Relaxed structures: K4TiCO6

In K4TiCO6, every Ti atom was replaced by Zr, Mo or Hf. Each began in the structure of K4TiCO6, and the atoms and the lattice relaxed within its symmetry.

K4TiCO6 (C2), unstable to distortion according to a learned potential, relaxed in r2SCAN:
{"group": "C2", "cell": {"a": 11.858, "b": 5.948, "c": 6.764, "beta": 123.92}, "sites": [["C", "2b", 0, 0.0361, 0.5], ["K", "4c", 0.1598, 0.4916, 0.409], ["K", "4c", 0.1668, 0.4785, 0.9226], ["O", "2a", 0, 0.6792, 0], ["O", "2b", 0, 0.2533, 0.5], ["O", "4c", 0.0103, 0.9247, 0.674], ["O", "4c", 0.1572, 0.1313, 0.1636], ["Ti", "2a", 0, 0.9793, 0]]}

K4MoCO6 (C2), spin-polarized, relaxed in r2SCAN:
{"group": "C2", "cell": {"a": 12.022, "b": 5.984, "c": 6.69, "beta": 122.64}, "sites": [["C", "2b", 0, 0.0397, 0.5], ["K", "4c", 0.1583, 0.4917, 0.4093], ["K", "4c", 0.1644, 0.4755, 0.9171], ["Mo", "2a", 0, 0.9799, 0], ["O", "2a", 0, 0.667, 0], ["O", "2b", 0, 0.2551, 0.5], ["O", "4c", 0.0086, 0.9271, 0.6737], ["O", "4c", 0.1624, 0.1348, 0.1699]]}

K4HfCO6 (Imm2), relaxed in r2SCAN:
{"group": "Imm2", "cell": {"a": 6.726, "b": 10.214, "c": 6.134}, "sites": [["C", "2b", 0, 0.5, 0.5458], ["Hf", "2a", 0, 0, 0.9785], ["K", "8e", 0.2462, 0.1619, 0.4788], ["O", "2a", 0, 0, 0.6629], ["O", "2b", 0, 0.5, 0.7553], ["O", "4c", 0.1649, 0.5, 0.437], ["O", "4d", 0, 0.1659, 0.1341]]}

K4ZrCO6 (C2), held on the lattice of K4TiCO6, relaxed in PBEsol:
{"group": "C2", "cell": {"a": 11.84, "b": 5.926, "c": 6.721, "beta": 123.78}, "sites": [["C", "2b", 0, 0.0389, 0.5], ["K", "4c", 0.161, 0.4865, 0.4091], ["K", "4c", 0.1637, 0.4782, 0.9165], ["O", "2a", 0, 0.6554, 0], ["O", "2b", 0, 0.2561, 0.5], ["O", "4c", 0.0064, 0.9263, 0.6713], ["O", "4c", 0.1713, 0.1433, 0.1752], ["Zr", "2a", 0, 0.9812, 0]]}

K4ZrCO6 (C2), held on the lattice of K4TiCO6, relaxed in r2SCAN:
{"group": "C2", "cell": {"a": 11.865, "b": 5.948, "c": 6.765, "beta": 123.97}, "sites": [["C", "2b", 0, 0.0361, 0.5], ["K", "4c", 0.1614, 0.4876, 0.4098], ["K", "4c", 0.1637, 0.4795, 0.916], ["O", "2a", 0, 0.6572, 0], ["O", "2b", 0, 0.2519, 0.5], ["O", "4c", 0.0061, 0.9245, 0.6697], ["O", "4c", 0.1708, 0.1448, 0.1745], ["Zr", "2a", 0, 0.982, 0]]}
